CoPtPdNi (I-4m2)

The starting structure is a calculated one from the Alexandria database (agm005179315).

How was it computed?
Structure relaxed by PBEsol in our DFT code. Also run on that structure: the hybrid HSE06 (our DFT code). Relaxed separately: the machine-learned potential PET-OMat-S.

Computing times, on virtual CPUs of a shared AMD EPYC server
Method | k-points | One run
PBEsol (our DFT code) | 13×13×13 | 94 s on 1 CPU
r2SCAN (VASP) | 13×13×13 | not given
HSE06 (our DFT code) | 12×12×12 | 61 s on 16 CPUs
PET-OMat-S | n/a | under 1 s on 1 CPU
PBEsol+DMFT (w2dynamics) | 10×10×10 | not given
One run is the wall time to compute the 4-atom cell from scratch, at fixed geometry with those k-points, plus any analysis of its bands, orbitals and charges, which differs between methods. DMFT's k-points and times are for primitive cells, which can have fewer atoms, and one run covers its bands and all the iterations of its loop.

The Fermi velocity is from interpolated bands, which at times puts it 10 to 20% too low. HSE06 tends to make a metal's bands too wide and its moments too large, so a GGA is often nearer to measurement. The density of states is a broadened average over interpolated bands, and can be 20% or more from the value at the Fermi level itself. Bulk CoPtPdNi was computed with parallel spins. At its relaxed geometry under PBEsol, one antiparallel start ends about 60 meV per magnetic atom higher, and no other order was tried.

Where are the atoms?
Tetragonal, I-4m2 (No. 119), with a = 3.761 Å, c = 7.220 Å
Co 2a (0, 0, 0)
Ni 2b (0, 0, 1/2)
Pd 2c (0, 1/2, 1/4)
Pt 2d (1/2, 0, 1/4)

What does the calculation predict?
Property | Method and value
Formation energy (eV/atom) | PBEsol gives −0.020, PET-OMat-S gives −0.033
Spin moment per atom (μB) | PBEsol gives 0.81, HSE06 gives 1.02
Volume per atom (Å³) | PBEsol gives 12.76, PET-OMat-S gives 13.27
Bulk modulus (GPa) | PBEsol gives 233, PET-OMat-S gives 173
Density of states at E_F (states/eV per atom) | PBEsol gives 1.25, HSE06 gives 0.38
Shear modulus (GPa) | PBEsol gives 106, PET-OMat-S gives 87
Debye temperature from elasticity (K) | PBEsol gives 397, PET-OMat-S gives 360
Highest phonon at Γ (cm⁻¹) | PBEsol gives 244, PET-OMat-S gives 227
Mean Fermi velocity (10⁵ m/s) | PBEsol gives 2.8

It has no band gap in PBEsol, and the states at the Fermi level are mainly Co d and Ni d. It has none in HSE06 either. The force field EAM disagrees on the shear modulus, giving 60 GPa. Dynamical mean-field theory (PBEsol+DMFT in w2dynamics; U = 7.3 eV and J = 0.88 eV on Co d; U = 8.5 eV and J = 0.93 eV on Ni d; U = 5.1 eV and J = 0.7 eV on Pd d) describes the paramagnet at 600 K. Such results depend on U and J. The paramagnet is a metal whose quasiparticles are damped, so its mass enhancement is rough. It has a mass enhancement of 4.0 and unscreened d moments of up to 1.7 μB.

What is known of its stability?
At 0 K, PBEsol finds no imaginary vibration at the zone centre.